Relaxed structures: BaFCl

Biaxial strain was applied to BaFCl in the (001) plane. Positive strain is tensile. The atoms and the rest of the lattice relaxed, so that the only stress is the imposed one.

BaFCl (P4/nmm), relaxed in PBEsol (VASP):
{"group": "P4/nmm", "origin": 2, "cell": {"a": 4.341, "c": 7.158}, "sites": [["Ba", "2c", 0.25, 0.25, 0.7944], ["Cl", "2c", 0.25, 0.25, 0.3523], ["F", "2a", 0.25, 0.75, 0]]}

BaFCl (P4/nmm), +0.75% biaxial strain in the (001) plane, relaxed in PBEsol (VASP):
{"group": "P4/nmm", "origin": 2, "cell": {"a": 4.373, "c": 7.097}, "sites": [["Ba", "2c", 0.25, 0.25, 0.7952], ["Cl", "2c", 0.25, 0.25, 0.3509], ["F", "2a", 0.25, 0.75, 0]]}

BaFCl (P4/nmm), +1.5% biaxial strain in the (001) plane, relaxed in PBEsol (VASP):
{"group": "P4/nmm", "origin": 2, "cell": {"a": 4.406, "c": 7.037}, "sites": [["Ba", "2c", 0.25, 0.25, 0.7961], ["Cl", "2c", 0.25, 0.25, 0.3495], ["F", "2a", 0.25, 0.75, 0]]}

BaFCl (P4/nmm), +2.25% biaxial strain in the (001) plane, relaxed in PBEsol (VASP):
{"group": "P4/nmm", "origin": 2, "cell": {"a": 4.438, "c": 6.977}, "sites": [["Ba", "2c", 0.25, 0.25, 0.7971], ["Cl", "2c", 0.25, 0.25, 0.3481], ["F", "2a", 0.25, 0.75, 0]]}

BaFCl (P4/nmm), +2.25% biaxial strain in the (001) plane, other dimensions held, relaxed in PBEsol (VASP):
{"group": "P4/nmm", "origin": 2, "cell": {"a": 4.438, "c": 7.158}, "sites": [["Ba", "2c", 0.25, 0.25, 0.7976], ["Cl", "2c", 0.25, 0.25, 0.3502], ["F", "2a", 0.25, 0.75, 0]]}
